Relaxed structures: Hf2Ti2VSe10

The amount of As in a sheet of Hf2Ti2VSe10 was varied, by putting it in place of one Se atom (next to 1 Hf and 2 Ti) in cells of 30 and 15 atoms. In each cell the atoms and the in-plane lattice relaxed.

A sheet of Hf2Ti2VSe10, spin-polarized, relaxed in PBEsol:
15
Lattice="15.3477 -0.0034 0 -0.4061 3.5104 0 0 0 16.226" pbc="T T F"
Se 2.02 0.234 6.499
Se 13.96 1.615 6.518
Se 8.182 0.946 6.57
Se 5.028 2.36 6.551
Se 10.809 3.029 6.571
Ti 6.237 0.722 8.099
Ti 11.933 1.38 8.127
Hf 2.921 2.117 8.109
V 8.882 2.806 8.113
Hf 14.843 3.496 8.117
Se 4.21 0.487 9.708
Se 9.988 1.155 9.656
Se 0.802 1.871 9.727
Se 6.955 2.583 9.655
Se 12.736 3.252 9.675

As substituting for Se (next to 1 Hf and 2 Ti) in a sheet of Hf2Ti2VSe10, 5% As, spin-polarized, relaxed in PBEsol:
30
Lattice="15.2959 0.0135 0 -0.8017 7.0038 0 0 0 16.226" pbc="T T F"
Se 2.02 0.244 6.472
Se 13.898 1.632 6.49
As 5.113 2.365 6.515
Se 1.641 3.735 6.478
Se 13.523 5.131 6.493
Se 8.135 0.966 6.587
Se 10.741 3.035 6.57
Se 7.725 4.449 6.605
Se 4.593 5.871 6.554
Se 10.367 6.529 6.58
Ti 6.128 0.769 8.147
Ti 11.967 1.371 8.11
Hf 2.901 2.12 8.09
Hf 14.797 3.519 8.096
Ti 5.77 4.164 8.141
Ti 11.48 4.908 8.114
Hf 2.55 5.613 8.1
V 8.314 6.328 8.07
Hf 14.441 6.998 8.087
V 8.953 2.788 8.183
Se 9.956 1.153 9.639
Se 4.181 0.481 9.741
Se 0.833 1.867 9.714
Se 6.931 2.59 9.693
Se 12.731 3.248 9.664
Se 3.766 3.992 9.739
Se 9.566 4.669 9.652
Se 0.379 5.374 9.719
Se 6.565 6.087 9.676
Se 12.293 6.769 9.67

As substituting for Se (next to 1 Hf and 2 Ti) in a sheet of Hf2Ti2VSe10, 5% As, spin-polarized, relaxed in HSE06 (doubtful):
30
Lattice="15.5771 0.0316 0 -0.8083 7.2061 0 0 0 16.226" pbc="T T F"
Se 2.141 0.264 6.495
Se 14.177 1.701 6.453
Se 1.759 3.84 6.494
Se 13.806 5.306 6.45
Se 8.15 1.073 6.63
As 5.257 2.433 6.566
Se 10.927 3.153 6.571
Se 10.54 6.753 6.553
Se 7.781 4.514 6.677
Se 4.721 6.039 6.657
Hf 15.076 3.64 8.015
Hf 14.711 7.22 8.008
Ti 12.191 1.43 8.059
Hf 2.976 2.171 8.144
V 9.051 2.871 8.14
Ti 11.681 5.078 8.06
Hf 2.563 5.759 8.132
V 8.54 6.534 8.133
Ti 6.257 0.726 8.273
Ti 5.882 4.337 8.258
Se 10.185 1.227 9.602
Se 0.816 1.917 9.641
Se 12.979 3.366 9.557
Se 9.812 4.812 9.602
Se 12.555 6.997 9.571
Se 7.096 2.665 9.721
Se 0.363 5.521 9.653
Se 4.216 0.487 9.763
Se 3.808 4.093 9.759
Se 6.636 6.265 9.753

As substituting for Se (next to 1 Hf and 2 Ti) in a sheet of Hf2Ti2VSe10, 10% As, spin-polarized, relaxed in PBEsol:
15
Lattice="15.1897 -0.0084 0 -0.403 3.4842 0 0 0 16.226" pbc="T T F"
Se 2.108 0.244 6.448
Se 13.807 1.597 6.373
Se 10.593 2.991 6.506
As 5.119 2.358 6.596
Se 7.957 0.92 6.655
Ti 11.837 1.369 8.004
Hf 14.725 3.469 7.971
Hf 2.918 2.103 8.132
V 8.772 2.78 8.165
Ti 6.085 0.704 8.345
Se 9.939 1.15 9.63
Se 12.627 3.226 9.561
Se 0.753 1.852 9.653
Se 4.08 0.472 9.842
Se 6.944 2.569 9.815

As substituting for Se (next to 1 Hf and 2 Ti) in a sheet of Hf2Ti2VSe10, 10% As, spin-polarized, relaxed in HSE06 (doubtful):
15
Lattice="15.4594 -0.0295 0 -0.415 3.5875 0 0 0 16.226" pbc="T T F"
Se 14.087 1.63 6.254
Se 2.283 0.264 6.425
Se 10.738 3.06 6.494
Se 7.893 0.913 6.739
As 5.367 2.439 6.695
Hf 14.95 3.547 7.802
Ti 11.991 1.387 7.923
Hf 2.94 2.158 8.138
V 8.889 2.846 8.261
Ti 6.192 0.716 8.609
Se 12.911 3.311 9.4
Se 0.749 1.904 9.504
Se 10.22 1.182 9.614
Se 4.079 0.472 9.863
Se 7.041 2.632 9.976
